Relaxed structures: Co2ZnSn4

One point defect at a time was put into Co2ZnSn4: Zn-on-Co antisite; Zn-on-Sn antisite (9-fold site). The perfect cell has 28 atoms. Its lattice was held, and the atoms relaxed.

A neutral Zn-on-Co antisite in Co2ZnSn4 (R-3m), 28-atom cell, relaxed in r2SCAN:
{"group": "R3m", "cell": {"a": 8.431, "c": 25.997}, "sites": [["Co", "3a", 0, 0, 0.0966], ["Co", "9b", 0.0004, 0.5002, 0.9036], ["Co", "9b", 0.1671, 0.3342, 0.4294], ["Sn", "3a", 0, 0, 0.1991], ["Sn", "3a", 0, 0, 0.391], ["Sn", "3a", 0, 0, 0.6093], ["Sn", "3a", 0, 0, 0.7959], ["Sn", "9b", 0.0009, 0.5005, 0.7981], ["Sn", "9b", 0.0119, 0.506, 0.1993], ["Sn", "9b", 0.1677, 0.3355, 0.7246], ["Sn", "9b", 0.1759, 0.3518, 0.9444], ["Zn", "3a", 0, 0, 0.0017], ["Zn", "3a", 0, 0, 0.9063], ["Zn", "9b", 0.1698, 0.3397, 0.334]]}

A neutral Zn-on-Co antisite in Co2ZnSn4 (R-3m), 28-atom cell, relaxed in PBEsol:
{"group": "R3m", "cell": {"a": 8.381, "c": 25.846}, "sites": [["Co", "3a", 0, 0, 0.0965], ["Co", "9b", 0.0006, 0.5003, 0.9038], ["Co", "9b", 0.167, 0.334, 0.4293], ["Sn", "3a", 0, 0, 0.1993], ["Sn", "3a", 0, 0, 0.3901], ["Sn", "3a", 0, 0, 0.61], ["Sn", "3a", 0, 0, 0.7957], ["Sn", "9b", 0.0009, 0.5005, 0.7979], ["Sn", "9b", 0.0118, 0.5059, 0.1994], ["Sn", "9b", 0.1678, 0.3357, 0.7238], ["Sn", "9b", 0.1758, 0.3515, 0.9453], ["Zn", "3a", 0, 0, 0.0014], ["Zn", "3a", 0, 0, 0.906], ["Zn", "9b", 0.1701, 0.3401, 0.3341]]}

A neutral Zn-on-Sn antisite (9-fold site) in Co2ZnSn4 (R-3m), 28-atom cell, relaxed in r2SCAN:
{"group": "R3m", "cell": {"a": 8.431, "c": 25.997}, "sites": [["Co", "3a", 0, 0, 0.4043], ["Co", "3a", 0, 0, 0.596], ["Co", "9b", 0.0024, 0.5012, 0.4043], ["Co", "9b", 0.1674, 0.3349, 0.9292], ["Sn", "3a", 0, 0, 0.3016], ["Sn", "3a", 0, 0, 0.7002], ["Sn", "3a", 0, 0, 0.8908], ["Sn", "9b", 0.0003, 0.5002, 0.8924], ["Sn", "9b", 0.0008, 0.5004, 0.1085], ["Sn", "9b", 0.0051, 0.5026, 0.7026], ["Sn", "9b", 0.1676, 0.3352, 0.6329], ["Zn", "3a", 0, 0, 0.1012], ["Zn", "3a", 0, 0, 0.5003], ["Zn", "9b", 0.1731, 0.3463, 0.8321]]}

A neutral Zn-on-Sn antisite (9-fold site) in Co2ZnSn4 (R-3m), 28-atom cell, relaxed in PBEsol:
{"group": "R3m", "cell": {"a": 8.381, "c": 25.846}, "sites": [["Co", "3a", 0, 0, 0.4045], ["Co", "3a", 0, 0, 0.5961], ["Co", "9b", 0.0025, 0.5012, 0.4041], ["Co", "9b", 0.1674, 0.3348, 0.929], ["Sn", "3a", 0, 0, 0.3014], ["Sn", "3a", 0, 0, 0.7001], ["Sn", "3a", 0, 0, 0.889], ["Sn", "9b", 0.0047, 0.5024, 0.7029], ["Sn", "9b", 0.1667, 0.3334, 0.2249], ["Sn", "9b", 0.1668, 0.3336, 0.4431], ["Sn", "9b", 0.1681, 0.3362, 0.6327], ["Zn", "3a", 0, 0, 0.1025], ["Zn", "3a", 0, 0, 0.5003], ["Zn", "9b", 0.1748, 0.3497, 0.8319]]}
